Relaxed structures: Ni2AuSn2

One point defect at a time was put into Ni2AuSn2: Au vacancy; Ni-on-Au antisite. The perfect cell has 30 atoms. Its lattice was held, and the atoms relaxed.

Ni2AuSn2 (P3m1), relaxed in r2SCAN+rVV10:
{"group": "P3m1", "cell": {"a": 4.268, "c": 5.286}, "sites": [["Au", "1c", "2/3", "1/3", 0.9841], ["Ni", "1b", "1/3", "2/3", 0.2401], ["Ni", "1c", "2/3", "1/3", 0.4864], ["Sn", "1a", 0, 0, 0.3089], ["Sn", "1b", "1/3", "2/3", 0.7305]]}

A neutral Au vacancy in Ni2AuSn2 (P3m1), 30-atom cell, relaxed in r2SCAN:
{"group": "P31m", "cell": {"a": 7.425, "c": 10.619}, "sites": [["Au", "1a", 0, 0, 0.4929], ["Au", "2b", "1/3", "2/3", 0.4908], ["Au", "2b", "1/3", "2/3", 0.9882], ["Ni", "1a", 0, 0, 0.2406], ["Ni", "1a", 0, 0, 0.7495], ["Ni", "2b", "1/3", "2/3", 0.2408], ["Ni", "2b", "1/3", "2/3", 0.7412], ["Ni", "3c", 0, 0.6585, 0.1204], ["Ni", "3c", 0, 0.6694, 0.622], ["Sn", "3c", 0, 0.3229, 0.1464], ["Sn", "3c", 0, 0.3365, 0.6591], ["Sn", "3c", 0, 0.6665, 0.3646], ["Sn", "3c", 0, 0.6898, 0.8716]]}

A neutral Au vacancy in Ni2AuSn2 (P3m1), 30-atom cell, relaxed in PBEsol:
{"group": "P31m", "cell": {"a": 7.396, "c": 10.552}, "sites": [["Au", "1a", 0, 0, 0.5069], ["Au", "2b", "1/3", "2/3", 0.011], ["Au", "2b", "1/3", "2/3", 0.5084], ["Ni", "1a", 0, 0, 0.2516], ["Ni", "1a", 0, 0, 0.7598], ["Ni", "2b", "1/3", "2/3", 0.2583], ["Ni", "2b", "1/3", "2/3", 0.7589], ["Ni", "3c", 0, 0.3303, 0.3784], ["Ni", "3c", 0, 0.3424, 0.8796], ["Sn", "3c", 0, 0.3095, 0.1278], ["Sn", "3c", 0, 0.3335, 0.635], ["Sn", "3c", 0, 0.6631, 0.3416], ["Sn", "3c", 0, 0.6778, 0.8545]]}

A neutral Au vacancy in Ni2AuSn2 (P3m1), 30-atom cell, relaxed in r2SCAN+rVV10:
{"group": "P31m", "cell": {"a": 7.392, "c": 10.572}, "sites": [["Au", "1a", 0, 0, 0.4931], ["Au", "2b", "1/3", "2/3", 0.4913], ["Au", "2b", "1/3", "2/3", 0.9886], ["Ni", "1a", 0, 0, 0.2407], ["Ni", "1a", 0, 0, 0.7496], ["Ni", "2b", "1/3", "2/3", 0.2412], ["Ni", "2b", "1/3", "2/3", 0.7417], ["Ni", "3c", 0, 0.6585, 0.1201], ["Ni", "3c", 0, 0.6693, 0.6216], ["Sn", "3c", 0, 0.3228, 0.146], ["Sn", "3c", 0, 0.3365, 0.6589], ["Sn", "3c", 0, 0.6665, 0.3645], ["Sn", "3c", 0, 0.6902, 0.8718]]}

A neutral Ni-on-Au antisite in Ni2AuSn2 (P3m1), 30-atom cell, relaxed in r2SCAN:
{"group": "P31m", "cell": {"a": 7.425, "c": 10.619}, "sites": [["Au", "1a", 0, 0, 0.4925], ["Au", "2b", "1/3", "2/3", 0.4913], ["Au", "2b", "1/3", "2/3", 0.9881], ["Ni", "1a", 0, 0, 0.0018], ["Ni", "1a", 0, 0, 0.2402], ["Ni", "1a", 0, 0, 0.7491], ["Ni", "2b", "1/3", "2/3", 0.241], ["Ni", "2b", "1/3", "2/3", 0.7424], ["Ni", "3c", 0, 0.6635, 0.1204], ["Ni", "3c", 0, 0.6694, 0.6237], ["Sn", "3c", 0, 0.3268, 0.1435], ["Sn", "3c", 0, 0.3363, 0.6563], ["Sn", "3c", 0, 0.6666, 0.3645], ["Sn", "3c", 0, 0.6887, 0.8718]]}

A neutral Ni-on-Au antisite in Ni2AuSn2 (P3m1), 30-atom cell, relaxed in PBEsol:
{"group": "P31m", "cell": {"a": 7.396, "c": 10.552}, "sites": [["Au", "1a", 0, 0, 0.5069], ["Au", "2b", "1/3", "2/3", 0.0111], ["Au", "2b", "1/3", "2/3", 0.508], ["Ni", "1a", 0, 0, 0.2513], ["Ni", "1a", 0, 0, 0.7596], ["Ni", "1a", 0, 0, 0.998], ["Ni", "2b", "1/3", "2/3", 0.2572], ["Ni", "2b", "1/3", "2/3", 0.7588], ["Ni", "3c", 0, 0.3306, 0.3771], ["Ni", "3c", 0, 0.3371, 0.8798], ["Sn", "3c", 0, 0.3116, 0.1282], ["Sn", "3c", 0, 0.3335, 0.635], ["Sn", "3c", 0, 0.6636, 0.3442], ["Sn", "3c", 0, 0.6734, 0.857]]}

A neutral Ni-on-Au antisite in Ni2AuSn2 (P3m1), 30-atom cell, relaxed in r2SCAN+rVV10:
{"group": "P31m", "cell": {"a": 7.392, "c": 10.572}, "sites": [["Au", "1a", 0, 0, 0.4929], ["Au", "2b", "1/3", "2/3", 0.4917], ["Au", "2b", "1/3", "2/3", 0.9886], ["Ni", "1a", 0, 0, 0.0019], ["Ni", "1a", 0, 0, 0.2406], ["Ni", "1a", 0, 0, 0.7493], ["Ni", "2b", "1/3", "2/3", 0.2414], ["Ni", "2b", "1/3", "2/3", 0.7429], ["Ni", "3c", 0, 0.6633, 0.1201], ["Ni", "3c", 0, 0.6691, 0.623], ["Sn", "3c", 0, 0.3267, 0.1434], ["Sn", "3c", 0, 0.3361, 0.6562], ["Sn", "3c", 0, 0.6666, 0.3645], ["Sn", "3c", 0, 0.6883, 0.8715]]}
